Relaxed structures: In2TeSe

In a sheet of In2TeSe, every In atom was replaced by Al or Ga. Each began in the structure of In2TeSe, and the atoms and the in-plane lattice relaxed within its symmetry.

A sheet of In2TeSe, relaxed in LDA (Quantum ESPRESSO):
4
Lattice="4.0926 0 0 -2.0463 3.5443 0 0 0 18.4711" pbc="T T F"
Se 0 2.363 6.542
In 2.046 1.181 7.739
In 2.046 1.181 10.471
Te 0 2.363 11.932

A sheet of Al2TeSe, relaxed in r2SCAN (VASP):
4
Lattice="3.9288 0 0 -1.9644 3.4024 0 0 0 18.0617" pbc="T T F"
Se 0 2.268 6.556
Al 1.964 1.134 7.615
Al 1.964 1.134 10.185
Te 0 2.268 11.524

A sheet of Al2TeSe, relaxed in LDA (Quantum ESPRESSO):
4
Lattice="3.86 0 0 -1.93 3.3429 0 0 0 18.0617" pbc="T T F"
Se 0 2.229 6.545
Al 1.93 1.114 7.63
Al 1.93 1.114 10.174
Te 0 2.229 11.531

A sheet of Ga2TeSe, relaxed in LDA (Quantum ESPRESSO):
4
Lattice="3.8605 0 0 -1.9303 3.3433 0 0 0 17.9169" pbc="T T F"
Se 0 2.229 6.545
Ga 1.93 1.114 7.639
Ga 1.93 1.114 10.039
Te 0 2.229 11.374
